Relaxed structures: W3Mo3PtAg

In W3Mo3PtAg, every Mo atom was replaced by Nb or Ta. Each began in the structure of W3Mo3PtAg, and the atoms and the lattice relaxed within its symmetry.

W3Mo3PtAg (Pmmm), relaxed in PBEsol (our DFT code):
{"group": "Pmmm", "cell": {"a": 3.948, "b": 3.962, "c": 7.86}, "sites": [["Ag", "1a", 0, 0, 0], ["Mo", "1h", 0.5, 0.5, 0.5], ["Mo", "2r", 0, 0.5, 0.2508], ["Pt", "1c", 0, 0, 0.5], ["W", "1f", 0.5, 0.5, 0], ["W", "2s", 0.5, 0, 0.2527]]}

W3Mo3PtAg (Pmmm), relaxed in LDA (VASP):
{"group": "Pmmm", "cell": {"a": 3.929, "b": 3.936, "c": 7.816}, "sites": [["Ag", "1a", 0, 0, 0], ["Mo", "1h", 0.5, 0.5, 0.5], ["Mo", "2r", 0, 0.5, 0.2505], ["Pt", "1c", 0, 0, 0.5], ["W", "1f", 0.5, 0.5, 0], ["W", "2s", 0.5, 0, 0.252]]}

W3Mo3PtAg (Pmmm), relaxed in r2SCAN+SOC (our DFT code):
{"group": "Pmmm", "cell": {"a": 3.959, "b": 3.999, "c": 7.896}, "sites": [["Ag", "1a", 0, 0, 0], ["Mo", "1h", 0.5, 0.5, 0.5], ["Mo", "2r", 0, 0.5, 0.2505], ["Pt", "1c", 0, 0, 0.5], ["W", "1f", 0.5, 0.5, 0], ["W", "2s", 0.5, 0, 0.2529]]}

W3Nb3PtAg (Pmmm), unstable to distortion according to a learned potential, relaxed in PBEsol (our DFT code):
{"group": "Pmmm", "cell": {"a": 3.422, "b": 4.38, "c": 8.723}, "sites": [["Ag", "1a", 0, 0, 0], ["Nb", "1h", 0.5, 0.5, 0.5], ["Nb", "2s", 0.5, 0, 0.2499], ["Pt", "1c", 0, 0, 0.5], ["W", "1f", 0.5, 0.5, 0], ["W", "2r", 0, 0.5, 0.2452]]}

W3Nb3PtAg (Pmmm), unstable to distortion according to a learned potential, relaxed in LDA (VASP):
{"group": "Pmmm", "cell": {"a": 3.422, "b": 4.352, "c": 8.663}, "sites": [["Ag", "1a", 0, 0, 0], ["Nb", "1h", 0.5, 0.5, 0.5], ["Nb", "2s", 0.5, 0, 0.2493], ["Pt", "1c", 0, 0, 0.5], ["W", "1f", 0.5, 0.5, 0], ["W", "2r", 0, 0.5, 0.2441]]}

W3Nb3PtAg (Pmmm), unstable to distortion according to a learned potential, relaxed in r2SCAN+SOC (our DFT code):
{"group": "Pmmm", "cell": {"a": 3.399, "b": 4.44, "c": 8.838}, "sites": [["Ag", "1a", 0, 0, 0], ["Nb", "1h", 0.5, 0.5, 0.5], ["Nb", "2s", 0.5, 0, 0.25], ["Pt", "1c", 0, 0, 0.5], ["W", "1f", 0.5, 0.5, 0], ["W", "2r", 0, 0.5, 0.2449]]}

W3Ta3PtAg (Pmmm), unstable to distortion according to a learned potential, relaxed in PBEsol (our DFT code):
{"group": "Pmmm", "cell": {"a": 3.442, "b": 4.372, "c": 8.682}, "sites": [["Ag", "1a", 0, 0, 0], ["Pt", "1c", 0, 0, 0.5], ["Ta", "1h", 0.5, 0.5, 0.5], ["Ta", "2s", 0.5, 0, 0.2497], ["W", "1f", 0.5, 0.5, 0], ["W", "2r", 0, 0.5, 0.2455]]}

W3Ta3PtAg (Pmmm), unstable to distortion according to a learned potential, relaxed in LDA (VASP):
{"group": "Pmmm", "cell": {"a": 3.432, "b": 4.338, "c": 8.62}, "sites": [["Ag", "1a", 0, 0, 0], ["Pt", "1c", 0, 0, 0.5], ["Ta", "1h", 0.5, 0.5, 0.5], ["Ta", "2s", 0.5, 0, 0.2492], ["W", "1f", 0.5, 0.5, 0], ["W", "2r", 0, 0.5, 0.245]]}

W3Ta3PtAg (Pmmm), unstable to distortion according to a learned potential, relaxed in r2SCAN+SOC (our DFT code):
{"group": "Pmmm", "cell": {"a": 3.431, "b": 4.419, "c": 8.757}, "sites": [["Ag", "1a", 0, 0, 0], ["Pt", "1c", 0, 0, 0.5], ["Ta", "1h", 0.5, 0.5, 0.5], ["Ta", "2s", 0.5, 0, 0.2501], ["W", "1f", 0.5, 0.5, 0], ["W", "2r", 0, 0.5, 0.2455]]}

W3Nb3PtAg (Pmmm), held on the lattice of W3Mo3PtAg, relaxed in r2SCAN (our DFT code):
{"group": "Pmmm", "cell": {"a": 3.965, "b": 3.99, "c": 7.903}, "sites": [["Ag", "1a", 0, 0, 0], ["Nb", "1h", 0.5, 0.5, 0.5], ["Nb", "2r", 0, 0.5, 0.2458], ["Pt", "1c", 0, 0, 0.5], ["W", "1f", 0.5, 0.5, 0], ["W", "2s", 0.5, 0, 0.2443]]}

W3Nb3PtAg (Pmmm), held on the lattice of W3Mo3PtAg, relaxed in PBEsol (our DFT code):
{"group": "Pmmm", "cell": {"a": 3.948, "b": 3.962, "c": 7.86}, "sites": [["Ag", "1a", 0, 0, 0], ["Nb", "1h", 0.5, 0.5, 0.5], ["Nb", "2r", 0, 0.5, 0.2461], ["Pt", "1c", 0, 0, 0.5], ["W", "1f", 0.5, 0.5, 0], ["W", "2s", 0.5, 0, 0.2452]]}

W3Nb3PtAg (Pmmm), held on the lattice of W3Mo3PtAg, relaxed in LDA (VASP):
{"group": "Pmmm", "cell": {"a": 3.929, "b": 3.936, "c": 7.816}, "sites": [["Ag", "1a", 0, 0, 0], ["Nb", "1h", 0.5, 0.5, 0.5], ["Nb", "2r", 0, 0.5, 0.2456], ["Pt", "1c", 0, 0, 0.5], ["W", "1f", 0.5, 0.5, 0], ["W", "2s", 0.5, 0, 0.2444]]}

W3Nb3PtAg (Pmmm), held on the lattice of W3Mo3PtAg, relaxed in r2SCAN+SOC (our DFT code):
{"group": "Pmmm", "cell": {"a": 3.959, "b": 3.999, "c": 7.897}, "sites": [["Ag", "1a", 0, 0, 0], ["Nb", "1h", 0.5, 0.5, 0.5], ["Nb", "2r", 0, 0.5, 0.2456], ["Pt", "1c", 0, 0, 0.5], ["W", "1f", 0.5, 0.5, 0], ["W", "2s", 0.5, 0, 0.2446]]}
